Computed properties of LuFe6Ge3Si3 (P-6m2)

The starting structure is that of ScFe6Ge6 (P6/mmm), with Sc replaced by Lu and half of the Ge replaced by Si in one ordered arrangement.

How was it computed?
We optimised the atoms and lattice with plane-wave PBEsol in GPAW, keeping the symmetry. We then ran MS2 (VASP) on the result. For comparison we relaxed it with the machine-learned potential SevenNet-l3i5.

Computing times, on virtual CPUs of a shared server
Method | k-points | One run
PBEsol (GPAW) | 7×7×4 | 1.9 min on 8 CPUs
MS2 (VASP) | 7×7×4 | not given
SevenNet-l3i5 | n/a | 1 s on 1 CPU
One run is the wall time to compute the 13-atom cell from scratch, at fixed geometry with those k-points, plus any analysis of its bands, orbitals and charges, which differs between methods.

Bulk LuFe6Ge3Si3 was computed with parallel spins. At its relaxed geometry under PBEsol, one antiparallel start ends about 105 meV per magnetic atom higher, and no other order was tried. The k-mesh alone can make changes of about 3% in the density of states, so its trend here is hardly resolved.

Where are the atoms?
The crystal is hexagonal (P-6m2). Its primitive cell in POSCAR format:
LuFe6Ge3Si3
1.0
0 2.4682 -4.2751
0 2.4682 4.2751
7.8048 0 0
Si Fe Ge Lu
3 6 3 1
Direct
0.6667 0.3333 0.5
0.3333 0.6667 0
0.6667 0.3333 0
0.5009 0.0019 0.2463
0.5009 0.4991 0.2463
0.9981 0.4991 0.2463
0.5009 0.0019 0.7537
0.5009 0.4991 0.7537
0.9981 0.4991 0.7537
0.3333 0.6667 0.5
0 0 0.6554
0 0 0.3446
0 0 0

What does the calculation predict?
Property | PBEsol | SevenNet-l3i5 | MS2
Formation energy (eV/atom) | −0.482 | −0.431 | n/a
Spin moment per atom (μB) | 0.51 | n/a | 0.62
Volume per atom (Å³) | 12.67 | 13.16 | n/a
Bulk modulus (GPa) | n/a | 160 | n/a

It has no band gap in PBEsol, and the states at the Fermi level are mainly Fe d.

What is known of its stability?
At 0 K, SevenNet-l3i5 finds no imaginary vibration in a supercell of 52 atoms.